Relaxed structures: Sc3In2AlN6

In Sc3In2AlN6, one In atom in 4 was replaced by Si or Pb. All runs used one cell of 24 atoms, in which the atoms and the lattice relaxed.

Sc3In2AlN6 (P2/m), relaxed in r2SCAN+SOC:
{"group": "P2/m", "cell": {"a": 5.515, "b": 3.16, "c": 7.784, "beta": 90.32}, "sites": [["Al", "1a", 0, 0, 0], ["In", "2m", 0.3318, 0, 0.328], ["N", "1c", 0, 0, 0.5], ["N", "1h", 0.5, 0.5, 0.5], ["N", "2m", 0.3183, 0, 0.8419], ["N", "2n", 0.1504, 0.5, 0.1488], ["Sc", "1e", 0.5, 0.5, 0], ["Sc", "2n", 0.1633, 0.5, 0.6716]]}

Si substituting for In in Sc3In2AlN6 (P2/m), 1 in 4, relaxed in r2SCAN:
24
Lattice="0 -6.3373 0 5.4677 -3.1686 -0.0229 -0.0323 -3.1686 7.7172" pbc="T T T"
Al 0.16 -3.169 0.275
N 3.827 -6.337 1.074
N 0.83 -4.773 1.192
N 3.704 -3.169 1.212
N 0.83 -1.565 1.192
Sc 4.562 -7.946 2.516
In 1.815 -6.337 2.536
Sc 4.562 -4.729 2.516
In 1.862 -3.169 2.616
N 5.451 -9.506 3.828
N 5.358 -6.337 3.897
N 2.837 -7.717 4.003
N 2.837 -4.958 4.003
Si 3.905 -6.337 4.999
In 3.661 -9.506 5.223
Sc 0.882 -7.876 5.204
Sc 0.882 -4.798 5.204
N 4.405 -11.398 6.272
N 4.405 -7.614 6.272
N 1.681 -9.506 6.495
N 1.434 -6.337 6.611
Al 5.377 -6.337 7.589
Sc 2.697 -7.902 7.651
Sc 2.697 -4.773 7.651

Si substituting for In in Sc3In2AlN6 (P2/m), 1 in 4, relaxed in PBEsol:
24
Lattice="0 -6.2958 0 5.4515 -3.1479 -0.035 -0.0494 -3.1479 7.681" pbc="T T T"
Al 0.132 -3.148 0.22
N 3.798 -6.296 1.07
N 0.81 -4.748 1.166
N 3.674 -3.148 1.213
N 0.81 -1.547 1.166
Sc 4.54 -7.891 2.496
In 1.809 -6.296 2.512
Sc 4.54 -4.7 2.496
In 1.836 -3.148 2.585
N -0.02 -6.296 3.829
N 5.329 -6.296 3.873
N 2.823 -7.664 3.99
N 2.823 -4.927 3.99
Si 3.86 -6.296 4.982
In 3.64 -9.444 5.191
Sc 0.871 -7.831 5.169
Sc 0.871 -4.761 5.169
N 4.397 -11.311 6.259
N 4.397 -7.577 6.259
N 1.67 -9.444 6.459
N 1.452 -6.296 6.555
Sc 2.673 -7.851 7.612
Al 5.367 -6.296 7.561
Sc 2.673 -4.74 7.612

Si substituting for In in Sc3In2AlN6 (P2/m), 1 in 4, relaxed in r2SCAN+SOC:
24
Lattice="0 -6.3367 0 5.4667 -3.1684 -0.0228 -0.0322 -3.1684 7.7167" pbc="T T T"
Al 0.161 -3.168 0.276
N 3.826 -6.337 1.073
N 0.832 -4.771 1.193
N 3.704 -3.168 1.21
N 0.832 -1.565 1.193
Sc 4.562 -7.945 2.516
In 1.814 -6.337 2.535
Sc 4.562 -4.728 2.516
In 1.863 -3.168 2.617
N 5.449 -9.505 3.827
N 5.356 -6.337 3.896
N 2.835 -7.716 4.002
N 2.835 -4.957 4.002
Si 3.905 -6.337 4.997
In 3.66 -9.505 5.223
Sc 0.881 -7.875 5.205
Sc 0.881 -4.798 5.205
N 4.404 -11.397 6.27
N 4.404 -7.613 6.27
N 1.68 -9.505 6.494
N 1.433 -6.337 6.61
Al 5.375 -6.337 7.586
Sc 2.697 -7.901 7.652
Sc 2.697 -4.772 7.652

Pb substituting for In in Sc3In2AlN6 (P2/m), 1 in 4, relaxed in r2SCAN:
24
Lattice="0 -6.3637 0 5.5618 -3.1818 -0.0181 -0.0256 -3.1818 7.8448" pbc="T T T"
Sc 2.78 -7.945 0
Al 0.013 -6.364 0.023
Sc 2.78 -4.783 0
N 3.776 -6.364 1.246
N 0.839 -4.793 1.171
N 3.806 -3.182 1.203
N 0.839 -1.571 1.171
Sc 4.655 -7.96 2.542
Sc 4.655 -4.768 2.542
In 1.837 -3.182 2.528
In 1.828 -6.364 2.57
N 5.544 -9.546 3.912
N 2.74 -7.999 3.875
N 2.74 -4.728 3.875
N 0.02 -3.182 3.893
In 3.698 -9.546 5.253
Sc 0.883 -7.954 5.274
Pb 3.693 -6.364 5.256
Sc 0.883 -4.774 5.274
N 1.755 -9.546 6.594
N 1.687 -6.364 6.642
N 4.735 -11.083 6.702
N 4.735 -8.008 6.702
Al -0.025 -6.364 7.843

Pb substituting for In in Sc3In2AlN6 (P2/m), 1 in 4, relaxed in PBEsol:
24
Lattice="0 -6.3351 0 5.5423 -3.1676 -0.0249 -0.0352 -3.1676 7.8143" pbc="T T T"
Sc 2.768 -7.909 -0.002
Al 0.01 -6.335 0.018
Sc 2.768 -4.761 -0.002
Al 0.001 -3.168 0.006
N 3.762 -6.335 1.234
N 0.831 -4.77 1.161
N 3.793 -3.168 1.192
N 0.831 -1.565 1.161
Sc 4.636 -7.924 2.531
Sc 4.636 -4.746 2.531
In 1.83 -3.168 2.51
In 1.819 -6.335 2.554
N 5.52 -9.503 3.889
N 2.727 -7.964 3.858
N 2.727 -4.707 3.858
N 0.014 -3.168 3.878
In 3.679 -9.503 5.236
Sc 0.875 -7.918 5.248
Pb 3.672 -6.335 5.237
Sc 0.875 -4.752 5.248
N 1.738 -9.503 6.568
N 1.676 -6.335 6.611
N 4.712 -11.035 6.672
N 4.712 -7.97 6.672

Pb substituting for In in Sc3In2AlN6 (P2/m), 1 in 4, relaxed in r2SCAN+SOC:
24
Lattice="0 -6.3629 0 5.5603 -3.1814 -0.0176 -0.0249 -3.1814 7.8441" pbc="T T T"
Sc 2.78 -7.944 -0.001
Al 0.012 -6.363 0.023
Sc 2.78 -4.781 -0.001
Al 0 -3.181 0.001
N 3.775 -6.363 1.246
N 0.839 -4.793 1.172
N 3.806 -3.181 1.203
N 0.839 -1.57 1.172
Sc 4.653 -7.959 2.543
Sc 4.653 -4.767 2.543
In 1.837 -3.181 2.525
In 1.828 -6.363 2.569
N 5.542 -9.544 3.913
N 2.74 -7.998 3.875
N 2.74 -4.727 3.875
N 0.021 -3.181 3.893
In 3.697 -9.544 5.253
Sc 0.883 -7.952 5.274
Pb 3.692 -6.363 5.253
Sc 0.883 -4.773 5.274
N 1.756 -9.544 6.593
N 1.686 -6.363 6.643
N 4.736 -11.081 6.703
N 4.736 -8.007 6.703
